Relaxed structures: Y3Zn

In Y3Zn, one Zn atom in 8 was replaced by Cu, Ga or Cd. All runs used one cell of 32 atoms, in which the atoms and the lattice relaxed.

Y3Zn (P4/mmm), relaxed in HSE06:
{"group": "P4/mmm", "cell": {"a": 3.595, "c": 8.906}, "sites": [["Y", "1a", 0, 0, 0], ["Y", "2h", 0.5, 0.5, 0.3023], ["Zn", "1b", 0, 0, 0.5]]}

Y3Zn (P4/mmm), relaxed in HISS:
{"group": "P4/mmm", "cell": {"a": 3.591, "c": 9.015}, "sites": [["Y", "1a", 0, 0, 0], ["Y", "2h", 0.5, 0.5, 0.3049], ["Zn", "1b", 0, 0, 0.5]]}

Cu substituting for Zn in Y3Zn (P4/mmm), 1 in 8, relaxed in r2SCAN:
{"group": "I4/mmm", "cell": {"a": 10.09, "c": 17.664}, "sites": [["Cu", "2a", 0, 0, 0], ["Y", "4d", 0, 0.5, 0.25], ["Y", "4e", 0, 0, 0.2515], ["Y", "8f", 0.25, 0.25, 0.25], ["Y", "16n", 0, 0.2473, 0.0981], ["Y", "16n", 0, 0.2506, 0.4006], ["Zn", "2b", 0, 0, 0.5], ["Zn", "4c", 0, 0.5, 0], ["Zn", "8h", 0.2485, 0.2485, 0.5]]}

Cu substituting for Zn in Y3Zn (P4/mmm), 1 in 8, relaxed in PBEsol:
{"group": "I4/mmm", "cell": {"a": 9.939, "c": 17.092}, "sites": [["Cu", "2a", 0, 0, 0], ["Y", "4d", 0, 0.5, 0.25], ["Y", "4e", 0, 0, 0.2514], ["Y", "8f", 0.25, 0.25, 0.25], ["Y", "16n", 0, 0.2476, 0.1011], ["Y", "16n", 0, 0.2506, 0.3977], ["Zn", "2b", 0, 0, 0.5], ["Zn", "4c", 0, 0.5, 0], ["Zn", "8h", 0.2484, 0.2484, 0.5]]}

Cu substituting for Zn in Y3Zn (P4/mmm), 1 in 8, relaxed in HSE06:
{"group": "I4/mmm", "cell": {"a": 10.142, "c": 17.815}, "sites": [["Cu", "2a", 0, 0, 0], ["Y", "4d", 0, 0.5, 0.25], ["Y", "4e", 0, 0, 0.2517], ["Y", "8f", 0.25, 0.25, 0.25], ["Y", "16n", 0, 0.2475, 0.0981], ["Y", "16n", 0, 0.2505, 0.4008], ["Zn", "2b", 0, 0, 0.5], ["Zn", "4c", 0, 0.5, 0], ["Zn", "8h", 0.2488, 0.2488, 0.5]]}

Cu substituting for Zn in Y3Zn (P4/mmm), 1 in 8, relaxed in HISS:
{"group": "I4/mmm", "cell": {"a": 10.123, "c": 18.098}, "sites": [["Cu", "2a", 0, 0, 0], ["Y", "4d", 0, 0.5, 0.25], ["Y", "4e", 0, 0, 0.2514], ["Y", "8f", 0.25, 0.25, 0.25], ["Y", "16n", 0, 0.2474, 0.0966], ["Y", "16n", 0, 0.2507, 0.4023], ["Zn", "2b", 0, 0, 0.5], ["Zn", "4c", 0, 0.5, 0], ["Zn", "8h", 0.249, 0.249, 0.5]]}

Ga substituting for Zn in Y3Zn (P4/mmm), 1 in 8, relaxed in r2SCAN:
{"group": "I4/mmm", "cell": {"a": 10.109, "c": 17.717}, "sites": [["Ga", "2a", 0, 0, 0], ["Y", "4d", 0, 0.5, 0.25], ["Y", "4e", 0, 0, 0.2498], ["Y", "8f", 0.25, 0.25, 0.25], ["Y", "16n", 0, 0.25, 0.0993], ["Y", "16n", 0, 0.25, 0.401], ["Zn", "2b", 0, 0, 0.5], ["Zn", "4c", 0, 0.5, 0], ["Zn", "8h", 0.2488, 0.2488, 0.5]]}

Ga substituting for Zn in Y3Zn (P4/mmm), 1 in 8, relaxed in PBEsol:
{"group": "I4/mmm", "cell": {"a": 9.959, "c": 17.12}, "sites": [["Ga", "2a", 0, 0, 0], ["Y", "4d", 0, 0.5, 0.25], ["Y", "4e", 0, 0, 0.2495], ["Y", "8f", 0.25, 0.25, 0.25], ["Y", "16n", 0, 0.2499, 0.398], ["Y", "16n", 0, 0.2501, 0.1022], ["Zn", "2b", 0, 0, 0.5], ["Zn", "4c", 0, 0.5, 0], ["Zn", "8h", 0.2494, 0.2494, 0.5]]}

Ga substituting for Zn in Y3Zn (P4/mmm), 1 in 8, relaxed in HSE06:
{"group": "I4/mmm", "cell": {"a": 10.153, "c": 17.86}, "sites": [["Ga", "2a", 0, 0, 0], ["Y", "4d", 0, 0.5, 0.25], ["Y", "4e", 0, 0, 0.2497], ["Y", "8f", 0.25, 0.25, 0.25], ["Y", "16n", 0, 0.2495, 0.0991], ["Y", "16n", 0, 0.2501, 0.4013], ["Zn", "2b", 0, 0, 0.5], ["Zn", "4c", 0, 0.5, 0], ["Zn", "8h", 0.2483, 0.2483, 0.5]]}

Ga substituting for Zn in Y3Zn (P4/mmm), 1 in 8, relaxed in HISS:
{"group": "I4/mmm", "cell": {"a": 10.142, "c": 18.059}, "sites": [["Ga", "2a", 0, 0, 0], ["Y", "4d", 0, 0.5, 0.25], ["Y", "4e", 0, 0, 0.2498], ["Y", "8f", 0.25, 0.25, 0.25], ["Y", "16n", 0, 0.2495, 0.0979], ["Y", "16n", 0, 0.2502, 0.4025], ["Zn", "2b", 0, 0, 0.5], ["Zn", "4c", 0, 0.5, 0], ["Zn", "8h", 0.248, 0.248, 0.5]]}

Cd substituting for Zn in Y3Zn (P4/mmm), 1 in 8, relaxed in r2SCAN:
{"group": "I4/mmm", "cell": {"a": 10.148, "c": 17.701}, "sites": [["Cd", "2a", 0, 0, 0], ["Y", "4d", 0, 0.5, 0.25], ["Y", "4e", 0, 0, 0.2493], ["Y", "8f", 0.25, 0.25, 0.25], ["Y", "16n", 0, 0.2492, 0.4011], ["Y", "16n", 0, 0.2555, 0.1015], ["Zn", "2b", 0, 0, 0.5], ["Zn", "4c", 0, 0.5, 0], ["Zn", "8h", 0.2485, 0.2485, 0]]}

Cd substituting for Zn in Y3Zn (P4/mmm), 1 in 8, relaxed in PBEsol:
{"group": "I4/mmm", "cell": {"a": 9.991, "c": 17.129}, "sites": [["Cd", "2a", 0, 0, 0], ["Y", "4d", 0, 0.5, 0.25], ["Y", "4e", 0, 0, 0.2492], ["Y", "8f", 0.25, 0.25, 0.25], ["Y", "16n", 0, 0.2492, 0.3981], ["Y", "16n", 0, 0.2554, 0.1044], ["Zn", "2b", 0, 0, 0.5], ["Zn", "4c", 0, 0.5, 0], ["Zn", "8h", 0.2486, 0.2486, 0]]}

Cd substituting for Zn in Y3Zn (P4/mmm), 1 in 8, relaxed in HSE06:
{"group": "I4/mmm", "cell": {"a": 10.198, "c": 17.848}, "sites": [["Cd", "2a", 0, 0, 0], ["Y", "4d", 0, 0.5, 0.25], ["Y", "4e", 0, 0, 0.2493], ["Y", "8f", 0.25, 0.25, 0.25], ["Y", "16n", 0, 0.2493, 0.4014], ["Y", "16n", 0, 0.2548, 0.1012], ["Zn", "2b", 0, 0, 0.5], ["Zn", "4c", 0, 0.5, 0], ["Zn", "8h", 0.2488, 0.2488, 0]]}

Cd substituting for Zn in Y3Zn (P4/mmm), 1 in 8, relaxed in HISS:
{"group": "I4/mmm", "cell": {"a": 10.185, "c": 18.074}, "sites": [["Cd", "2a", 0, 0, 0], ["Y", "4d", 0, 0.5, 0.25], ["Y", "4e", 0, 0, 0.2494], ["Y", "8f", 0.25, 0.25, 0.25], ["Y", "16n", 0, 0.2493, 0.4027], ["Y", "16n", 0, 0.2548, 0.0999], ["Zn", "2b", 0, 0, 0.5], ["Zn", "4c", 0, 0.5, 0], ["Zn", "8h", 0.2487, 0.2487, 0]]}
